Crystal record: Sr3Cr2N8 (R-3m)

This crystal was built from Sr3Cr2O8 (R-3m) by replacing O by N.

Method
We optimised the atoms and lattice with plane-wave r2SCAN in VASP, keeping the symmetry. We then ran HLE17 (VASP) on the result. For comparison we relaxed it with PBEsol (VASP).

Computing times, on virtual CPUs of a shared Intel Xeon server
Method | k-points | One run
r2SCAN (VASP) | 7×7×7 | 4.4 min on 16 CPUs
PBEsol (VASP) | 7×7×7 | 3.7 min on 8 CPUs
HLE17 (VASP) | 7×7×7 | 6.1 min on 8 CPUs
One run is the wall time to compute the 13-atom cell from scratch, at fixed geometry with those k-points, plus any analysis of its bands, orbitals and charges, which differs between methods.

r2SCAN tends to overstate a metal's moments. HLE17 is the meta-GGA TPSS with its exchange raised by a quarter and its correlation halved, for band gaps. The density of states is a broadened average over interpolated bands, and can be 20% or more from the value at the Fermi level itself. The spins were started parallel, and another order may lie lower. A review of the runs doubts the density of states from r2SCAN (VASP) and HLE17 (VASP), as the average over energy may be far from the value at the Fermi level itself, and can even change the other way.

Structure
{"space_group": "R-3m (No. 166, hexagonal axes)", "abc_angstrom": [5.702, 5.702, 21.137], "angles": [90, 90, 120], "sites": [["N", "6c", 0, 0, 0.3246], ["N", "18h", 0.1704, 0.3407, 0.1017], ["Cr", "6c", 0, 0, 0.4075], ["Sr", "3a", 0, 0, 0], ["Sr", "6c", 0, 0, 0.2022]]}

Properties
Property | r2SCAN | PBEsol | HLE17
Formation energy (eV/atom) | −0.170 | −0.118 | n/a
Spin moment per atom (μB) | 0.46 | 0.41 | 0.46
Volume per atom (Å³) | 15.26 | 14.46 | n/a
Density of states within 0.4 eV of E_F (states/eV per atom) | 0.16 | 0.44 | 0.12

It has no band gap in r2SCAN, and the states at the Fermi level are mainly N p.